Monoclinic BaAgBr6 from first principles

BaAgBr6 was built from BaAgF6 (P-1) by replacing F by Br.

How was it computed?
The geometry is from PBEsol (GPAW, 600 eV cutoff) under symmetry constraints. Single-point runs followed with the hybrid HSE06 (VASP). Values from the machine-learned potential PET-MAD-S 1.6 follow a separate relaxation.

Computing times, on virtual CPUs of a shared Intel Xeon server
Method | k-points | One run
PBEsol (GPAW) | 7×7×7 | 2.7 min on 8 CPUs
r2SCAN (VASP) | 7×7×7 | not given
OFR2 (VASP) | 7×7×7 | not given
HSE06 (VASP) | 6×6×6 | not given
PET-MAD-S 1.6 | n/a | under 1 s on 1 CPU
One run is the wall time to compute the 8-atom cell from scratch, at fixed geometry with those k-points, plus any analysis of its bands, orbitals and charges, which differs between methods. HSE06 (VASP) takes its exact exchange from every second k-point along each axis.

The cell's proportions changed by 24% as it relaxed. A machine-learned potential finds that this structure, once disturbed, distorts and gains at least 71 meV per atom. The relaxed crystal lies within 0.1 Å of the higher symmetry R-3m. In a test of crystals so near a higher symmetry, about one in twenty had stopped over 1 meV per atom short of its minimum. The formation energy's elemental references include the Br2 molecule. HSE06 tends to make a metal's bands too wide and its moments too large, so a GGA is often nearer to measurement. The density of states is a broadened average over interpolated bands, and can be 20% or more from the value at the Fermi level itself.

Where are the atoms?
The crystal is monoclinic (C2/m). Its primitive cell in POSCAR format:
BaAgBr6
1.0
6.459 -0.3452 -0.361
-1.2943 6.3492 -0.5754
-1.3272 -1.3693 6.2195
Br Ag Ba
6 1 1
Direct
0.0514 0.6916 0.6916
0.9486 0.3084 0.3084
0.3089 0.3094 0.9505
0.6911 0.6906 0.0495
0.3089 0.9505 0.3094
0.6911 0.0495 0.6906
0 0 0
0.5 0.5 0.5

What is known of its stability?
At 0 K, PET-MAD-S 1.6 finds it unstable, with imaginary vibration at the zone centre (down to 60i cm⁻¹).

What does the calculation predict?
Property | Method and value
Formation energy (eV/atom) | PBEsol gives −1.016, PET-MAD-S 1.6 gives −1.102
Volume per atom (Å³) | PBEsol gives 30.41, PET-MAD-S 1.6 gives 32.11
Density of states at E_F (states/eV per atom) | PBEsol gives 0.36, HSE06 gives 0.22

It has no band gap in PBEsol, and the states at the Fermi level are mainly Br p. It has none in HSE06 either.